Crystal record: HfCo2NiGe2 (P-4m2)

HfCo2NiGe2 was built from ZrPd2NiGe2 (P-4m2; itself made from PdNiGe by substitution) by replacing Zr by Hf, then replacing Pd by Co.

The geometry is from PBEsol (VASP, 500 eV cutoff) under symmetry constraints. Values from the machine-learned potential MACE-MPA-0 follow a separate relaxation.

Computing times, on virtual CPUs of a shared AMD EPYC server
Method | k-points | One run
PBEsol (VASP) | 10×10×6 | not given
r2SCAN (GPAW) | 10×10×6 | 3.9 min on 8 CPUs
MS1 (VASP) | 10×10×6 | not given
MACE-MPA-0 | n/a | under 1 s on 1 CPU
One run is the wall time to compute the 6-atom cell from scratch, at fixed geometry with those k-points, plus any analysis of its bands, orbitals and charges, which differs between methods.

A machine-learned potential finds that this structure, once disturbed, distorts and gains at least 113 meV per atom. The properties listed below are for a state with no moment on Co or Ni. The density of states is a broadened average over interpolated bands, and can be 20% or more from the value at the Fermi level itself.

{"space_group": "P-4m2 (No. 115)", "abc_angstrom": [3.581, 3.581, 6.46], "angles": [90, 90, 90], "sites": [["Ni", "1b", 0.5, 0.5, 0], ["Ge", "2g", 0.5, 0, 0.3394], ["Hf", "1a", 0, 0, 0], ["Co", "2g", 0, 0.5, 0.2916]]}

At 0 K, MACE-MPA-0 finds it unstable against strain.

Property | Method and value
Formation energy (eV/atom) | PBEsol gives −0.182, MACE-MPA-0 gives −0.185
Volume per atom (Å³) | PBEsol gives 13.81, MACE-MPA-0 gives 14.09
Density of states at E_F (states/eV per atom) | PBEsol gives 1.05

It has no band gap in PBEsol.